Relaxed structures: Y6PdIn2

Shear strain was applied to Y6PdIn2 between [1-100] and [11-20]. The strain is the decrease of the right angle between them, in hundredths of a radian. Indices refer to the conventional cell of the ordered crystal (P-62m). Only the atoms relaxed in the strained cells.

Y6PdIn2 (P-62m), relaxed in PBEsol (GPAW):
{"group": "P-62m", "cell": {"a": 8.65, "c": 3.723}, "sites": [["In", "2d", "1/3", "2/3", 0.5], ["Pd", "1a", 0, 0, 0], ["Y", "3f", 0, 0.397, 0], ["Y", "3g", 0, 0.7508, 0.5]]}

Y6PdIn2 (P-62m), +1.2% shear strain between [1-100] and [11-20], relaxed in r2SCAN (VASP):
{"group": "Pm", "cell": {"a": 8.72, "b": 3.831, "c": 8.766, "beta": 119.48}, "sites": [["In", "1b", 0.3323, 0.5, 0.6665], ["In", "1b", 0.6655, 0.5, 0.3323], ["Pd", "1a", 0.0043, 0, 0.0021], ["Y", "1a", 0.3966, 0, 0.9996], ["Y", "1a", 0.6013, 0, 0.6017], ["Y", "1a", 0.9992, 0, 0.3974], ["Y", "1b", 0.2475, 0.5, 0.248], ["Y", "1b", 0.7541, 0.5, 0.9997], ["Y", "1b", 0.9992, 0.5, 0.7528]]}

Y6PdIn2 (P-62m), +1.2% shear strain between [1-100] and [11-20], relaxed in PBEsol (GPAW):
{"group": "Pm", "cell": {"a": 8.605, "b": 3.723, "c": 8.65, "beta": 119.48}, "sites": [["In", "1b", 0.3325, 0.5, 0.6667], ["In", "1b", 0.6657, 0.5, 0.3324], ["Pd", "1a", 0.0033, 0, 0.0015], ["Y", "1a", 0.3961, 0, 0.9998], ["Y", "1a", 0.6023, 0, 0.6024], ["Y", "1a", 0.9997, 0, 0.397], ["Y", "1b", 0.2497, 0.5, 0.2503], ["Y", "1b", 0.7515, 0.5, 0.9997], ["Y", "1b", 0.9992, 0.5, 0.7503]]}

Y6PdIn2 (P-62m), +2.4% shear strain between [1-100] and [11-20], relaxed in r2SCAN (VASP):
{"group": "Pm", "cell": {"a": 8.674, "b": 3.831, "c": 8.766, "beta": 118.97}, "sites": [["In", "1b", 0.3313, 0.5, 0.6663], ["In", "1b", 0.6643, 0.5, 0.331], ["Pd", "1a", 0.0085, 0, 0.004], ["Y", "1a", 0.3953, 0, 0.9991], ["Y", "1a", 0.6005, 0, 0.6011], ["Y", "1a", 0.9985, 0, 0.3974], ["Y", "1b", 0.2481, 0.5, 0.2493], ["Y", "1b", 0.7551, 0.5, 0.9995], ["Y", "1b", 0.9984, 0.5, 0.7524]]}

Y6PdIn2 (P-62m), +2.4% shear strain between [1-100] and [11-20], relaxed in PBEsol (GPAW):
{"group": "Pm", "cell": {"a": 8.56, "b": 3.723, "c": 8.651, "beta": 118.97}, "sites": [["In", "1b", 0.3318, 0.5, 0.6667], ["In", "1b", 0.6646, 0.5, 0.3312], ["Pd", "1a", 0.0067, 0, 0.0029], ["Y", "1a", 0.3951, 0, 0.9996], ["Y", "1a", 0.6016, 0, 0.6018], ["Y", "1a", 0.9993, 0, 0.3971], ["Y", "1b", 0.2501, 0.5, 0.2514], ["Y", "1b", 0.7523, 0.5, 0.9995], ["Y", "1b", 0.9983, 0.5, 0.7497]]}

Y6PdIn2 (P-62m), +3.6% shear strain between [1-100] and [11-20], relaxed in r2SCAN (VASP):
{"group": "Pm", "cell": {"a": 8.629, "b": 3.831, "c": 8.767, "beta": 118.44}, "sites": [["In", "1b", 0.3305, 0.5, 0.6661], ["In", "1b", 0.663, 0.5, 0.3296], ["Pd", "1a", 0.0124, 0, 0.0056], ["Y", "1a", 0.3941, 0, 0.9986], ["Y", "1a", 0.5999, 0, 0.6005], ["Y", "1a", 0.9977, 0, 0.3975], ["Y", "1b", 0.2486, 0.5, 0.2506], ["Y", "1b", 0.7561, 0.5, 0.9995], ["Y", "1b", 0.9977, 0.5, 0.752]]}

Y6PdIn2 (P-62m), +3.6% shear strain between [1-100] and [11-20], relaxed in PBEsol (GPAW):
{"group": "Pm", "cell": {"a": 8.516, "b": 3.723, "c": 8.651, "beta": 118.44}, "sites": [["In", "1b", 0.3313, 0.5, 0.6667], ["In", "1b", 0.6634, 0.5, 0.3299], ["Pd", "1a", 0.01, 0, 0.004], ["Y", "1a", 0.394, 0, 0.9993], ["Y", "1a", 0.6012, 0, 0.6014], ["Y", "1a", 0.9989, 0, 0.3974], ["Y", "1b", 0.2504, 0.5, 0.2527], ["Y", "1b", 0.7534, 0.5, 0.9995], ["Y", "1b", 0.9974, 0.5, 0.749]]}
